Crystal record: Sc2CoSiGe (C2/m)

Sc2CoSiGe was derived from Sc2FeSiGe (C2/m) by replacing Fe by Co.

Method
r2SCAN: meta-GGA DFT, gave the structure
HSE06: hybrid DFT, relaxed for itself
PBEsol: plane-wave DFT, relaxed for itself
SevenNet-0: machine-learned potential, relaxed for itself

Computing times, on virtual CPUs of a shared AMD EPYC server
Method | k-points | One run
r2SCAN | 9×9×4 | 97 s on 1 CPU
PBEsol | 9×9×4 | 72 s on 1 CPU
r2SCAN (second run) | 9×9×4 | 64 s on 1 CPU
HSE06 | 9×9×4 | 64 s on 8 CPUs
HSE12s | 9×9×4 | 81 s on 8 CPUs
SevenNet-0 | n/a | under 1 s on 1 CPU
One run is the wall time to compute the 10-atom cell from scratch, at fixed geometry with those k-points, plus any analysis of its bands, orbitals and charges, which differs between methods.

The properties listed below are for a state with no moment on Co. HSE06 tends to make a metal's bands too wide and its moments too large, so a GGA is often nearer to measurement. The density of states is a broadened average over interpolated bands, and can be 20% or more from the value at the Fermi level itself.

Structure
The crystal is monoclinic (C2/m). Its primitive cell in extended XYZ format, in Å:
10
Lattice="4.95 -1.9748 -0.0207 4.95 1.9748 -0.0207 -4.5626 0 8.3751" pbc="T T T"
Si 1.54 0 3.589
Si 3.797 0 4.745
Sc -1.5 0 2.79
Sc 6.837 0 5.543
Sc 1.305 0 0.905
Sc 4.032 0 7.429
Co -0.145 0 5.162
Co 5.482 0 3.172
Ge 4.174 0 1.052
Ge 1.164 0 7.281

Stability
At 0 K, PBEsol finds no imaginary vibration at the zone centre.

Properties
Property | r2SCAN | HSE06 | PBEsol | SevenNet-0
Formation energy (eV/atom) | −0.847 | −0.787 | −0.911 | −0.881
Volume per atom (Å³) | 16.34 | 16.25 | 16.00 | 16.59
Bulk modulus (GPa) | 122 | n/a | 124 | 110
Density of states within 0.4 eV of E_F (states/eV per atom) | 0.60 | 0.42 | 0.65 | n/a
Shear modulus (GPa) | 82 | n/a | 80 | 37
Debye temperature from elasticity (K) | 521 | n/a | 514 | 356

It has no band gap in r2SCAN, and the states at the Fermi level are mainly Sc d and Co d. It has none in HSE06 or HSE12s either.